Crystal record: HfZrTaS6 (P3m1)

The starting structure is that of HfS2 (P-3m1), with 1/3 of the Hf replaced by Zr and 1/3 of the Hf replaced by Ta in one ordered arrangement.

We optimised the atoms and lattice with plane-wave r2SCAN+D3(BJ) in VASP, keeping the symmetry. We then ran the hybrid HSE06+D3(BJ) (VASP) on the result.

Computing times, on virtual CPUs of a shared Intel Xeon server
Method | k-points | One run
r2SCAN+D3(BJ) (VASP) | 10×10×2 | not given
r2SCAN+D3(BJ) (GPAW) | 10×10×2 | 8.8 min on 8 CPUs
TASK (VASP) | 10×10×2 | not given
r2SCAN+rVV10 (VASP) | 10×10×2 | not given
HSE06+D3(BJ) (VASP) | 10×10×2 | not given
One run is the wall time to compute the 9-atom cell from scratch, at fixed geometry with those k-points, plus any analysis of its bands, orbitals and charges, which differs between methods. HSE06+D3(BJ) (VASP) takes its exact exchange from every second k-point along each axis.

The formation energy's elemental references include the S8 molecule. HSE06+D3(BJ) tends to make a metal's bands too wide and its moments too large, so a GGA is often nearer to measurement. The density of states is a broadened average over interpolated bands, and can be 20% or more from the value at the Fermi level itself. The k-mesh alone can make changes of about 3% in the density of states, so its trend here is hardly resolved.

The crystal is trigonal (P3m1). Its primitive cell in JSON:
{"lattice_angstrom": [[3.5516, 0.0, 0.0], [-1.7758, 3.0757, 0.0], [0.0, 0.0, 17.5884]], "species": ["S", "S", "S", "S", "S", "S", "Zr", "Hf", "Ta"], "fractional": [[0.6667, 0.3333, 0.2487], [0.3333, 0.6667, 0.0816], [0.6667, 0.3333, 0.583], [0.3333, 0.6667, 0.4151], [0.6667, 0.3333, 0.9183], [0.3333, 0.6667, 0.7532], [0.0, 0.0, 0.668], [0.0, 0.0, 0.332], [0.0, 0.0, 0.9999]]}

Method | Formation energy (eV/atom) | Volume per atom (Å³) | Density of states at E_F (states/eV per atom)
r2SCAN+D3(BJ) | −1.634 | 21.35 | 0.28
HSE06+D3(BJ) | n/a | n/a | 0.20

It has no band gap in r2SCAN+D3(BJ), and the states at the Fermi level are mainly Ta d. It has none in HSE06+D3(BJ) either.